Computed properties of C4H4I2CdN2 (C2/c)

This crystal was modelled from C4H4Br2HgN2 (C2/c) by replacing Br by I, then replacing Hg by Cd.

How was it computed?
The geometry is from rVV10 (our DFT code, 420 eV cutoff) under symmetry constraints. Single-point runs followed with the hybrid HSE06+D3(BJ) (VASP) and the hybrid DD-r2SCANH+SOC (our DFT code).

Computing times, on virtual CPUs of a shared AMD EPYC server
Method | k-points | One run
rVV10 (our DFT code) | 3×3×4 | 54 s on 1 CPU
r2SCAN+D3(BJ) (our DFT code) | 3×3×4 | 40 s on 1 CPU
MVS (VASP) | 3×3×4 | not given
HSE06+D3(BJ) (VASP) | 2×2×2 | not given
DD-r2SCANH+SOC (our DFT code) | 2×2×2 | 3.4 min on 6 CPUs
One run is the wall time to compute the 26-atom cell from scratch, at fixed geometry with those k-points, plus any analysis of its bands, orbitals and charges, which differs between methods. One run of DD-r2SCANH+SOC (our DFT code) leaves out the run for its permittivity. Semilocal runs correct the energies, forces and stresses of HSE06+D3(BJ) (VASP) for a coarse k-mesh, and a single run's time leaves them out.

The relaxed crystal lies within 0.1 Å of the higher symmetry Imma. In a test of crystals so near a higher symmetry, about one in twenty had stopped over 1 meV per atom short of its minimum. The formation energy's elemental references include diamond-cubic C and the I2 molecule. DD-r2SCANH is a dielectric-dependent global hybrid on r2SCAN, whose share of exact exchange is 1/ε∞. By the cell's electronic permittivity in r2SCAN, 1/ε∞ is 26.7%. The HSE06+D3(BJ) k-mesh is coarse, which can put its gap about 0.05 eV off.

Where are the atoms?
data_C4H4I2CdN2
_symmetry_space_group_name_H-M 'C2/c'
_symmetry_Int_Tables_number 15
_cell_length_a 11.216
_cell_length_b 13.386
_cell_length_c 7.632
_cell_angle_alpha 90
_cell_angle_beta 132.77
_cell_angle_gamma 90
loop_
_atom_site_label
_atom_site_fract_x
_atom_site_fract_y
_atom_site_fract_z
H1 0.0016 0.2382 0.0694
H2 0.4991 0.0936 0.0828
C1 0.4991 0.2553 0.0736
C2 0.4995 0.1626 0.1588
N1 0.0004 0.1581 0.8381
I1 0.2506 0.0801 0.5001
Cd1 0 0 0

Cd has 4 I at 3.01 and 2 N at 2.45 Å.

What does the calculation predict?
Property | Method and value
Band gap (eV) | rVV10 gives 1.54, HSE06+D3(BJ) gives 2.72, DD-r2SCANH+SOC gives 3.69
Formation energy (eV/atom) | rVV10 gives −0.200
Volume per atom (Å³) | rVV10 gives 16.17
Bulk modulus (GPa) | rVV10 gives 17
Harmonic-mean electron mass (m_e) | rVV10 gives 1.674

In rVV10 the gap is indirect; the valence edge is mainly I p; the conduction edge is mainly C p and N p.

What is known of its stability?
At 0 K, rVV10 finds no imaginary vibration at the zone centre.